Computed properties of HfZrSn2S8 (Cm)

HfZrSn2S8 was built from ZrSnS4 (P3m1; itself made from SnS2 by substitution) by replacing 50% of the Zr by Hf in an ordered pattern.

Our DFT code relaxed the cell in r2SCAN+D3(BJ), with our DFT code's soft PAW datasets, plane waves to 500 eV, Gaussian smearing of 0.02 eV. That geometry also served for the hybrid HSE06+D3(BJ) (VASP). A copy was also relaxed with rVV10 (our DFT code).

Computing times, on virtual CPUs of a shared AMD EPYC server
Method | k-points | One run
r2SCAN+D3(BJ) (our DFT code) | 7×7×7 | 2.9 min on 2 CPUs
rVV10 (our DFT code) | 7×7×7 | 3.9 min on 1 CPU
r2SCAN+D3(BJ)+SOC (our DFT code) | 7×7×7 | 8.6 min on 6 CPUs
HISS (our DFT code) | 4×4×4 | 3.2 min on 2 CPUs
HSE06+D3(BJ) (VASP) | 4×4×4 | not given
One run is the wall time to compute the 12-atom cell from scratch, at fixed geometry with those k-points, plus any analysis of its bands, orbitals and charges, which differs between methods.

The formation energy's elemental references include the S8 molecule.

data_HfZrSn2S8
_symmetry_space_group_name_H-M 'Cm'
_symmetry_Int_Tables_number 8
_cell_length_a 24.598
_cell_length_b 3.656
_cell_length_c 6.331
_cell_angle_alpha 90
_cell_angle_beta 104.91
_cell_angle_gamma 90
loop_
_atom_site_label
_atom_site_fract_x
_atom_site_fract_y
_atom_site_fract_z
S1 0.6267 0 0.9601
S2 0.1267 0 0.4602
S3 0.3765 0 0.0457
S4 0.8763 0 0.5402
S5 0.9973 0 0.9999
S6 0.4971 0 0.4942
S7 0.7498 0 0.7498
S8 0.2498 0 0.2499
Hf1 0.9367 0 0.27
Zr1 0.4368 0 0.77
Sn1 0.1882 0 0.855
Sn2 0.6882 0 0.355

Property | r2SCAN+D3(BJ) | HSE06+D3(BJ) | rVV10
Band gap (eV) | 1.40 | 1.92 | 0.94
Formation energy (eV/atom) | −1.241 | n/a | −1.095
Volume per atom (Å³) | 22.92 | n/a | 23.46
Bulk modulus (GPa) | n/a | n/a | 37

In r2SCAN+D3(BJ) the gap is indirect; the valence edge is mainly S p.

At 0 K, r2SCAN+D3(BJ) finds no imaginary vibration at the zone centre.